DyCu2Ga2 (I4/mmm)

This crystal was derived from DyCu2Si2 (I4/mmm) by replacing Si by Ga.

Method
PBEsol: plane-wave DFT (VASP), gave the structure
PBEsol+SOC: plane-wave DFT (VASP), at the PBEsol geometry
PET-OMat-S: machine-learned potential, relaxed for itself
r2SCAN: meta-GGA DFT (VASP), at the PBEsol geometry

Computing times, on virtual CPUs of a shared Intel Xeon server
Method | k-points | One run
PBEsol (VASP) | 9×9×9 | 2.4 min on 6 CPUs
PBEsol+SOC (VASP) | 9×9×9 | 13 min on 8 CPUs
r2SCAN (VASP) | 9×9×9 | 23 min on 4 CPUs
PET-OMat-S | n/a | under 1 s on 1 CPU
One run is the wall time to compute the 5-atom cell from scratch, at fixed geometry with those k-points, plus any analysis of its bands, orbitals and charges, which differs between methods.

In a related crystal, the formation energy and density of states at E_F still moved on a denser k-mesh. PBEsol: Without U the 4f levels lie too near the Fermi level. PBEsol+SOC: Without U the 4f levels lie too near the Fermi level; the spins' axis needn't be the easy one; such a functional's orbital moments tend to be too small, by 30 to 50% in metallic Fe and Co and several times over in CoO; the orbital moments and any gap depend on which of an open shell's states the run finds, which needn't be the lowest. r2SCAN: Without U the 4f levels lie too near the Fermi level. The density of states is a broadened average over interpolated bands, and can be 20% or more from the value at the Fermi level itself. The spins were started parallel, and another order may lie lower. A review of the runs doubts the density of states and formation energy from PBEsol (VASP), as the run may have ended in a false, metastable or unconverged electronic or spin state.

Structure
Tetragonal, I4/mmm (No. 139), with a = 4.135 Å, c = 9.799 Å
Ga 4e (0, 0, 0.375)
Cu 4d (0, 1/2, 1/4)
Dy 2a (0, 0, 0)

Properties
Property | Method and value
Formation energy (eV/atom) | PBEsol gives −0.410, PET-OMat-S gives −0.410
Spin moment per atom (μB) | PBEsol gives 0.97, PBEsol+SOC gives 0.95, r2SCAN gives 1.01
Volume per atom (Å³) | PBEsol gives 16.75, PET-OMat-S gives 17.27
Bulk modulus (GPa) | PET-OMat-S gives 91
Density of states at E_F (states/eV per atom) | PBEsol gives 2.05, PBEsol+SOC gives 1.74, r2SCAN gives 1.13

It has no band gap in PBEsol, and the states at the Fermi level are mainly Dy f.

Stability
At 0 K, PET-OMat-S finds a vibration that is very soft or unstable.